Relaxed structures: CaS

Hydrostatic pressure was applied to CaS. The atoms and the lattice relaxed at each pressure.

CaS (Fm-3m), relaxed in LDA (CP2K):
{"group": "Fm-3m", "cell": {"a": 5.594}, "sites": [["Ca", "4a", 0, 0, 0], ["S", "4b", 0, 0, 0.5]]}

CaS (Fm-3m), at 1 GPa, relaxed in PBEsol (VASP):
{"group": "Fm-3m", "cell": {"a": 5.609}, "sites": [["Ca", "4a", 0, 0, 0], ["S", "4b", 0, 0, 0.5]]}

CaS (Fm-3m), at 1 GPa, relaxed in PBE (Quantum ESPRESSO):
{"group": "Fm-3m", "cell": {"a": 5.678}, "sites": [["Ca", "4a", 0, 0, 0], ["S", "4b", 0, 0, 0.5]]}

CaS (Fm-3m), at 1 GPa, relaxed in LDA (CP2K):
{"group": "Fm-3m", "cell": {"a": 5.567}, "sites": [["Ca", "4a", 0, 0, 0], ["S", "4b", 0, 0, 0.5]]}

CaS (Fm-3m), at 2 GPa, relaxed in PBEsol (VASP):
{"group": "Fm-3m", "cell": {"a": 5.582}, "sites": [["Ca", "4a", 0, 0, 0], ["S", "4b", 0, 0, 0.5]]}

CaS (Fm-3m), at 2 GPa, relaxed in PBE (Quantum ESPRESSO):
{"group": "Fm-3m", "cell": {"a": 5.648}, "sites": [["Ca", "4a", 0, 0, 0], ["S", "4b", 0, 0, 0.5]]}

CaS (Fm-3m), at 2 GPa, relaxed in LDA (CP2K):
{"group": "Fm-3m", "cell": {"a": 5.542}, "sites": [["Ca", "4a", 0, 0, 0], ["S", "4b", 0, 0, 0.5]]}

CaS (Fm-3m), at 3 GPa, relaxed in PBEsol (VASP):
{"group": "Fm-3m", "cell": {"a": 5.556}, "sites": [["Ca", "4a", 0, 0, 0], ["S", "4b", 0, 0, 0.5]]}

CaS (Fm-3m), at 3 GPa, relaxed in PBE (Quantum ESPRESSO):
{"group": "Fm-3m", "cell": {"a": 5.62}, "sites": [["Ca", "4a", 0, 0, 0], ["S", "4b", 0, 0, 0.5]]}

CaS (Fm-3m), at 3 GPa, relaxed in LDA (CP2K):
{"group": "Fm-3m", "cell": {"a": 5.517}, "sites": [["Ca", "4a", 0, 0, 0], ["S", "4b", 0, 0, 0.5]]}

CaS (Fm-3m), at 4 GPa, relaxed in PBEsol (VASP):
{"group": "Fm-3m", "cell": {"a": 5.532}, "sites": [["Ca", "4a", 0, 0, 0], ["S", "4b", 0, 0, 0.5]]}

CaS (Fm-3m), at 4 GPa, relaxed in PBE (Quantum ESPRESSO):
{"group": "Fm-3m", "cell": {"a": 5.594}, "sites": [["Ca", "4a", 0, 0, 0], ["S", "4b", 0, 0, 0.5]]}

CaS (Fm-3m), at 4 GPa, relaxed in LDA (CP2K):
{"group": "Fm-3m", "cell": {"a": 5.495}, "sites": [["Ca", "4a", 0, 0, 0], ["S", "4b", 0, 0, 0.5]]}
